Crystal record: Ba2Ca2SbBiSe (I4mm)

The starting structure is a calculated one from the Open Quantum Materials Database.

How was it computed?
We optimised the atoms and lattice with plane-wave HSE06 in VASP, keeping the symmetry. For comparison we relaxed it with r2SCAN (VASP) and the machine-learned potential PET-MAD-S 1.6.

Computing times, on virtual CPUs of a shared Intel Xeon server
Method | k-points | One run
HSE06 (VASP) | 3×3×3 | 13 min on 16 CPUs
r2SCAN (VASP) | 7×7×7 | 4 min on 4 CPUs
LAK (VASP) | 7×7×7 | 7.2 min on 2 CPUs
MS1 (VASP) | 7×7×7 | 9 min on 2 CPUs
HSE12 (VASP) | 3×3×3 | 6.9 min on 16 CPUs
PET-MAD-S 1.6 | n/a | under 1 s on 1 CPU
One run is the wall time to compute the 7-atom cell from scratch, at fixed geometry with those k-points, plus any analysis of its bands, orbitals and charges, which differs between methods. Semilocal runs correct the energies, forces and stresses of HSE06 (VASP) and HSE12 (VASP) for a coarse k-mesh, and a single run's time leaves them out.

A machine-learned potential finds that this structure, once disturbed, distorts and gains at least 28 meV per atom. Spin-orbit coupling is left out of the properties listed below, though the crystal holds Bi and Sb. The HSE06 k-mesh is coarse, which can put its gap about 0.05 eV off.

Where are the atoms?
data_Ba2Ca2SbBiSe
_symmetry_space_group_name_H-M 'I4mm'
_symmetry_Int_Tables_number 107
_cell_length_a 5.388
_cell_length_b 5.388
_cell_length_c 18.201
_cell_angle_alpha 90
_cell_angle_beta 90
_cell_angle_gamma 90
loop_
_atom_site_label
_atom_site_fract_x
_atom_site_fract_y
_atom_site_fract_z
Ca1 0 0.5 0.3259
Se1 0 0 0.8232
Sb1 0 0 0.4497
Ba1 0 0 0.9996
Ba2 0 0 0.6468
Bi1 0 0 0.1966

What is known of its stability?
At 0 K, PET-MAD-S 1.6 finds it unstable, with imaginary vibration in a supercell of 28 atoms (down to 64i cm⁻¹).

What does the calculation predict?
Band gap (eV): HSE06 gives 1.00, r2SCAN gives 0.80
Formation energy (eV/atom): HSE06 gives −1.412, r2SCAN gives −1.487, PET-MAD-S 1.6 gives −1.515
Volume per atom (Å³): HSE06 gives 37.74, r2SCAN gives 37.87, PET-MAD-S 1.6 gives 37.91
Bulk modulus (GPa): PET-MAD-S 1.6 gives 35
Harmonic-mean electron mass (m_e): r2SCAN gives 0.253
Harmonic-mean hole mass (m_e): r2SCAN gives 0.46

In HSE06 the gap is indirect. PBEsol in the program VASP disagrees on the band gap, giving 0.39 eV.